Relaxed structures: W2Se3S

Biaxial strain was applied to a sheet of W2Se3S in its plane. Positive strain is tensile. Only the atoms relaxed in the strained cells.

A sheet of W2Se3S, relaxed in PBEsol (GPAW):
6
Lattice="5.6039 0 0 0 3.2383 0 0 0 16.415" pbc="T T F"
Se 1.874 0 6.542
Se 4.672 1.619 6.509
W 3.757 0 8.217
W 0.922 1.619 8.218
S 4.673 1.619 9.738
Se 1.875 0 9.907

A sheet of W2Se3S, relaxed in r2SCAN+rVV10 (VASP):
6
Lattice="5.6488 0 0 0 3.264 0 0 0 16.415" pbc="T T F"
Se 4.71 1.632 6.517
Se 1.889 0 6.553
W 3.788 0 8.215
W 0.928 1.632 8.218
S 4.71 1.632 9.73
Se 1.889 0 9.897

A sheet of W2Se3S, +0.5% biaxial strain in its plane, relaxed in PBEsol (GPAW):
6
Lattice="5.6321 0 0 0 3.2546 0 0 0 16.415" pbc="T T F"
Se 1.884 0 6.549
Se 4.696 1.627 6.514
W 3.777 0 8.216
W 0.926 1.627 8.218
S 4.696 1.627 9.732
Se 1.884 0 9.9

A sheet of W2Se3S, +0.5% biaxial strain in its plane, relaxed in PBE (VASP):
6
Lattice="5.7176 0 0 0 3.3038 0 0 0 16.415" pbc="T T F"
Se 1.912 0 6.545
Se 4.767 1.652 6.506
W 3.836 0 8.217
W 0.938 1.652 8.22
S 4.767 1.652 9.734
Se 1.913 0 9.908

A sheet of W2Se3S, +0.5% biaxial strain in its plane, relaxed in r2SCAN+rVV10 (VASP):
6
Lattice="5.6771 0 0 0 3.2804 0 0 0 16.415" pbc="T T F"
Se 4.733 1.64 6.523
Se 1.899 0 6.559
W 3.808 0 8.215
W 0.932 1.64 8.218
S 4.734 1.64 9.724
Se 1.899 0 9.89

A sheet of W2Se3S, +1% biaxial strain in its plane, relaxed in PBEsol (GPAW):
6
Lattice="5.6601 0 0 0 3.2708 0 0 0 16.415" pbc="T T F"
Se 4.719 1.635 6.519
Se 1.893 0 6.555
W 3.797 0 8.216
W 0.929 1.635 8.218
S 4.719 1.635 9.726
Se 1.894 0 9.894

A sheet of W2Se3S, +1% biaxial strain in its plane, relaxed in PBE (VASP):
6
Lattice="5.746 0 0 0 3.3202 0 0 0 16.415" pbc="T T F"
Se 4.79 1.66 6.512
Se 1.922 0 6.552
W 3.856 0 8.217
W 0.941 1.66 8.22
S 4.791 1.66 9.728
Se 1.923 0 9.902

A sheet of W2Se3S, +1% biaxial strain in its plane, relaxed in r2SCAN+rVV10 (VASP):
6
Lattice="5.7053 0 0 0 3.2967 0 0 0 16.415" pbc="T T F"
Se 4.757 1.648 6.528
Se 1.908 0 6.566
W 3.828 0 8.215
W 0.936 1.648 8.218
S 4.757 1.648 9.719
Se 1.908 0 9.884

A sheet of W2Se3S, +2% biaxial strain in its plane, relaxed in PBEsol (GPAW):
6
Lattice="5.7162 0 0 0 3.3032 0 0 0 16.415" pbc="T T F"
Se 4.765 1.652 6.53
Se 1.912 0 6.569
W 3.836 0 8.216
W 0.937 1.652 8.219
S 4.766 1.652 9.715
Se 1.912 0 9.881

A sheet of W2Se3S, +2% biaxial strain in its plane, relaxed in PBE (VASP):
6
Lattice="5.8029 0 0 0 3.3531 0 0 0 16.415" pbc="T T F"
Se 4.838 1.677 6.522
Se 1.941 0 6.565
W 3.896 0 8.216
W 0.949 1.677 8.22
S 4.838 1.677 9.717
Se 1.942 0 9.89

A sheet of W2Se3S, +2% biaxial strain in its plane, relaxed in r2SCAN+rVV10 (VASP):
6
Lattice="5.7618 0 0 0 3.3293 0 0 0 16.415" pbc="T T F"
Se 4.804 1.665 6.538
Se 1.927 0 6.578
W 3.868 0 8.215
W 0.943 1.665 8.218
S 4.804 1.665 9.709
Se 1.927 0 9.872
